Tetragonal Li2YInO4 from first principles

This crystal was built from Li2ScInO4 (I-4m2; itself made from LiInO2 by substitution) by replacing Sc by Y.

The geometry is from PBEsol (our DFT code, 420 eV cutoff) under symmetry constraints. Single-point runs followed with G0W0@PBE (VASP). Values from the machine-learned potential SevenNet-l3i5 and r2SCAN (our DFT code) follow a separate relaxation.

Computing times, on virtual CPUs of a shared Intel Xeon (Granite Rapids) server
Method | k-points | One run
PBEsol (our DFT code) | 6×6×6 | 22 s on 1 CPU
r2SCAN (our DFT code) | 6×6×6 | 16 s on 1 CPU
HSEsol (our DFT code) | 4×4×4 | 2.1 min on 1 CPU
G0W0@PBE (VASP) | 3×3×3 | not given
SevenNet-l3i5 | n/a | under 1 s on 1 CPU
One run is the wall time to compute the 8-atom cell from scratch, at fixed geometry with those k-points, plus any analysis of its bands, orbitals and charges, which differs between methods.

The G0W0@PBE k-mesh misses a band edge, which was reached by a step of 0.32 eV along the PBEsol bands.

The crystal is tetragonal, I-4m2 (No. 119), with a = 4.398 Å, c = 9.560 Å. Its sites are Li 2a (0, 0, 0), 2c (0, 1/2, 1/4); O 4e (0, 0, 0.272), 4f (1/2, 0, 0.010); Y 2d (1/2, 0, 1/4); In 2b (0, 0, 1/2). Li has 6 O at 2.20 to 2.60 Å; Y has 6 O at 2.21 to 2.30 Å; In has 6 O at 2.18 to 2.20 Å.

Property | PBEsol | G0W0@PBE | SevenNet-l3i5 | r2SCAN
Band gap (eV) | 2.61 | 4.21 | n/a | 3.24
Formation energy (eV/atom) | −2.357 | n/a | −2.293 | −2.530
Volume per atom (Å³) | 11.56 | n/a | 12.16 | 11.70
Harmonic-mean electron mass (m_e) | 0.396 | n/a | n/a | 0.407
Harmonic-mean hole mass (m_e) | 0.85 | n/a | n/a | 0.85
Highest TO phonon at Γ (cm⁻¹) | 517 | n/a | 493 | 533

In PBEsol the gap is indirect; the valence edge is mainly O p.

At 0 K, PBEsol finds it unstable against strain, though local-orbital PBE in the program CP2K finds no imaginary vibration at the zone centre.